Relaxed structures: YB

In YB, a fraction x of the Y atoms was replaced by Lu. Every composition used one cell of 8 atoms with 4 of these sites, and the atoms and the lattice relaxed.

YB (P21/m), relaxed in r2SCAN (our DFT code):
{"group": "P2_1/m", "cell": {"a": 3.565, "b": 3.192, "c": 6.734, "beta": 105.33}, "sites": [["B", "2e", 0.4772, 0.25, 0.9542], ["Y", "2e", 0.1243, 0.25, 0.2487]]}

YB (P21/m), relaxed in PBEsol (our DFT code):
{"group": "P2_1/m", "cell": {"a": 3.521, "b": 3.173, "c": 6.607, "beta": 105.45}, "sites": [["B", "2e", 0.4764, 0.75, 0.9531], ["Y", "2e", 0.1252, 0.75, 0.2505]]}

YB (P21/m), relaxed in r2SCAN+D3(BJ) (our DFT code):
{"group": "P2_1/m", "cell": {"a": 3.549, "b": 3.179, "c": 6.674, "beta": 105.39}, "sites": [["B", "2e", 0.477, 0.25, 0.9537], ["Y", "2e", 0.1253, 0.25, 0.251]]}

YB (P21/m), relaxed in MS-PBEl (VASP):
{"group": "P2_1/m", "cell": {"a": 3.573, "b": 3.198, "c": 6.729, "beta": 105.38}, "sites": [["B", "2e", 0.4766, 0.75, 0.9535], ["Y", "2e", 0.1245, 0.75, 0.2497]]}

YB (P21/m), relaxed in HSE06 (our DFT code):
{"group": "P2_1/m", "cell": {"a": 3.55, "b": 3.2, "c": 6.713, "beta": 105.31}, "sites": [["B", "2e", 0.4769, 0.25, 0.9535], ["Y", "2e", 0.1234, 0.25, 0.247]]}

Y3LuB4 (Cm), relaxed in PBEsol (our DFT code):
{"group": "Cm", "cell": {"a": 6.985, "b": 6.329, "c": 6.518, "beta": 105.58}, "sites": [["B", "2a", 0.1133, 0, 0.9539], ["B", "2a", 0.1135, 0.5, 0.953], ["B", "4b", 0.1377, 0.25, 0.0508], ["Lu", "2a", 0.4359, 0.5, 0.2431], ["Y", "2a", 0.4393, 0, 0.2565], ["Y", "4b", 0.3113, 0.2499, 0.746]]}

Y3LuB4 (Cm), relaxed in r2SCAN+D3(BJ) (our DFT code):
{"group": "Cm", "cell": {"a": 7.03, "b": 6.341, "c": 6.584, "beta": 105.46}, "sites": [["B", "2a", 0.1134, 0, 0.9546], ["B", "2a", 0.1138, 0.5, 0.9538], ["B", "4b", 0.1376, 0.2501, 0.0504], ["Lu", "2a", 0.4356, 0.5, 0.2426], ["Y", "2a", 0.4392, 0, 0.2572], ["Y", "4b", 0.3114, 0.2498, 0.7456]]}

Y3LuB4 (Cm), relaxed in HSE06 (our DFT code):
{"group": "Cm", "cell": {"a": 7.057, "b": 6.388, "c": 6.633, "beta": 105.39}, "sites": [["B", "2a", 0.1136, 0.5, 0.9534], ["B", "2a", 0.1136, 0, 0.9539], ["B", "4b", 0.1373, 0.2501, 0.0496], ["Lu", "2a", 0.4352, 0.5, 0.2407], ["Y", "2a", 0.4378, 0, 0.252], ["Y", "4b", 0.3126, 0.2502, 0.7503]]}

YLuB2 (P-1), relaxed in PBEsol (our DFT code):
{"group": "P-1", "cell": {"a": 4.683, "b": 4.688, "c": 6.423, "alpha": 78.49, "beta": 78.52, "gamma": 84.69}, "sites": [["B", "2i", 0.1125, 0.3623, 0.0498], ["B", "2i", 0.3876, 0.1376, 0.9488], ["Lu", "2i", 0.0636, 0.8132, 0.2465], ["Y", "2i", 0.4403, 0.6901, 0.7396]]}

YLuB2 (P-1), relaxed in r2SCAN+D3(BJ) (our DFT code):
{"group": "P-1", "cell": {"a": 4.701, "b": 4.707, "c": 6.494, "alpha": 78.55, "beta": 78.57, "gamma": 84.46}, "sites": [["B", "2i", 0.1126, 0.3625, 0.0491], ["B", "2i", 0.3874, 0.1373, 0.9496], ["Lu", "2i", 0.0638, 0.8133, 0.2458], ["Y", "2i", 0.4404, 0.6901, 0.739]]}

YLuB2 (P-1), relaxed in HSE06 (our DFT code):
{"group": "P-1", "cell": {"a": 4.737, "b": 4.741, "c": 6.557, "alpha": 78.61, "beta": 78.66, "gamma": 84.53}, "sites": [["B", "2i", 0.1132, 0.3629, 0.049], ["B", "2i", 0.3874, 0.1372, 0.9503], ["Lu", "2i", 0.0643, 0.8142, 0.2431], ["Y", "2i", 0.4381, 0.6888, 0.7452]]}

YLu3B4 (Cm), relaxed in PBEsol (our DFT code):
{"group": "Cm", "cell": {"a": 6.874, "b": 6.297, "c": 6.314, "beta": 105.8}, "sites": [["B", "2a", 0.1112, 0.5, 0.9443], ["B", "2a", 0.1114, 0, 0.9462], ["B", "4b", 0.1375, 0.25, 0.0499], ["Lu", "2a", 0.4377, 0.5, 0.2512], ["Lu", "4b", 0.3116, 0.2498, 0.7465], ["Y", "2a", 0.4414, 0, 0.2653]]}

YLu3B4 (Cm), relaxed in r2SCAN+D3(BJ) (our DFT code):
{"group": "Cm", "cell": {"a": 6.905, "b": 6.302, "c": 6.388, "beta": 105.65}, "sites": [["B", "2a", 0.1115, 0.5, 0.9451], ["B", "2a", 0.1116, 0, 0.947], ["B", "4b", 0.1372, 0.25, 0.0488], ["Lu", "2a", 0.4375, 0.5, 0.2504], ["Lu", "4b", 0.3118, 0.2497, 0.7471], ["Y", "2a", 0.4413, 0, 0.2657]]}

YLu3B4 (Cm), relaxed in HSE06 (our DFT code):
{"group": "Cm", "cell": {"a": 6.976, "b": 6.357, "c": 6.47, "beta": 105.6}, "sites": [["B", "2a", 0.112, 0.5, 0.9469], ["B", "2a", 0.1122, 0, 0.9481], ["B", "4b", 0.1371, 0.2501, 0.0487], ["Lu", "2a", 0.4367, 0.5, 0.2467], ["Lu", "4b", 0.3128, 0.2501, 0.7512], ["Y", "2a", 0.4395, 0, 0.2586]]}

LuB (P21/m), relaxed in r2SCAN (our DFT code):
{"group": "P2_1/m", "cell": {"a": 3.439, "b": 3.152, "c": 6.344, "beta": 105.72}, "sites": [["B", "2e", 0.4737, 0.25, 0.9477], ["Lu", "2e", 0.1276, 0.25, 0.2553]]}

LuB (P21/m), relaxed in PBEsol (our DFT code):
{"group": "P2_1/m", "cell": {"a": 3.411, "b": 3.139, "c": 6.204, "beta": 105.94}, "sites": [["B", "2e", 0.4731, 0.75, 0.9459], ["Lu", "2e", 0.1291, 0.75, 0.2584]]}

LuB (P21/m), relaxed in r2SCAN+D3(BJ) (our DFT code):
{"group": "P2_1/m", "cell": {"a": 3.422, "b": 3.14, "c": 6.285, "beta": 105.78}, "sites": [["B", "2e", 0.4738, 0.75, 0.9472], ["Lu", "2e", 0.1286, 0.75, 0.2576]]}

LuB (P21/m), relaxed in MS-PBEl (VASP):
{"group": "P2_1/m", "cell": {"a": 3.465, "b": 3.149, "c": 6.301, "beta": 105.91}, "sites": [["B", "2e", 0.4735, 0.25, 0.9471], ["Lu", "2e", 0.1295, 0.25, 0.258]]}

LuB (P21/m), relaxed in HSE06 (our DFT code):
{"group": "P2_1/m", "cell": {"a": 3.468, "b": 3.17, "c": 6.385, "beta": 105.72}, "sites": [["B", "2e", 0.4743, 0.25, 0.9482], ["Lu", "2e", 0.1261, 0.25, 0.2525]]}
